Relaxed structures: TaS2

In TaS2, one S atom in 16 was replaced by Si or Ge. All runs used one cell of 24 atoms, in which the atoms and the lattice relaxed.

TaS2 (P63/mmc), relaxed in rVV10:
{"group": "P6_3/mmc", "cell": {"a": 3.361, "c": 12.147}, "sites": [["S", "4f", "1/3", "2/3", 0.6202], ["Ta", "2b", 0, 0, 0.25]]}

Si substituting for S in TaS2 (P63/mmc), 1 in 16, relaxed in rVV10:
{"group": "P3m1", "cell": {"a": 6.711, "c": 11.796}, "sites": [["S", "1a", 0, 0, 0.3779], ["S", "1c", "2/3", "1/3", 0.618], ["S", "1c", "2/3", "1/3", 0.8904], ["S", "3d", 0.1605, 0.321, 0.8901], ["S", "3d", 0.1674, 0.3349, 0.6249], ["S", "3d", 0.5003, 0.0005, 0.1132], ["S", "3d", 0.5019, 0.0037, 0.3798], ["Si", "1a", 0, 0, 0.0829], ["Ta", "1b", "1/3", "2/3", 0.2462], ["Ta", "1b", "1/3", "2/3", 0.7608], ["Ta", "3d", 0.3292, 0.1646, 0.2454], ["Ta", "3d", 0.3432, 0.1716, 0.7546]]}

Ge substituting for S in TaS2 (P63/mmc), 1 in 16, relaxed in rVV10:
{"group": "P3m1", "cell": {"a": 6.687, "c": 11.99}, "sites": [["Ge", "1a", 0, 0, 0.0587], ["S", "1a", 0, 0, 0.3814], ["S", "1c", "2/3", "1/3", 0.6181], ["S", "1c", "2/3", "1/3", 0.888], ["S", "3d", 0.1618, 0.3236, 0.8854], ["S", "3d", 0.1667, 0.3334, 0.6241], ["S", "3d", 0.5001, 0.0001, 0.1189], ["S", "3d", 0.5027, 0.0053, 0.3821], ["Ta", "1b", "1/3", "2/3", 0.2506], ["Ta", "1b", "1/3", "2/3", 0.756], ["Ta", "3d", 0.3282, 0.1641, 0.2522], ["Ta", "3d", 0.3448, 0.1724, 0.753]]}

Ge substituting for S in TaS2 (P63/mmc), 1 in 16, relaxed in r2SCAN+rVV10:
{"group": "P3m1", "cell": {"a": 6.611, "c": 11.782}, "sites": [["Ge", "1a", 0, 0, 0.0498], ["S", "1a", 0, 0, 0.3758], ["S", "1c", "2/3", "1/3", 0.6199], ["S", "1c", "2/3", "1/3", 0.892], ["S", "3d", 0.1589, 0.3178, 0.8902], ["S", "3d", 0.1674, 0.3348, 0.6285], ["S", "3d", 0.5001, 0.0002, 0.1157], ["S", "3d", 0.5031, 0.0062, 0.379], ["Ta", "1b", "1/3", "2/3", 0.2478], ["Ta", "1b", "1/3", "2/3", 0.7616], ["Ta", "3d", 0.329, 0.1645, 0.2481], ["Ta", "3d", 0.3474, 0.1737, 0.7563]]}
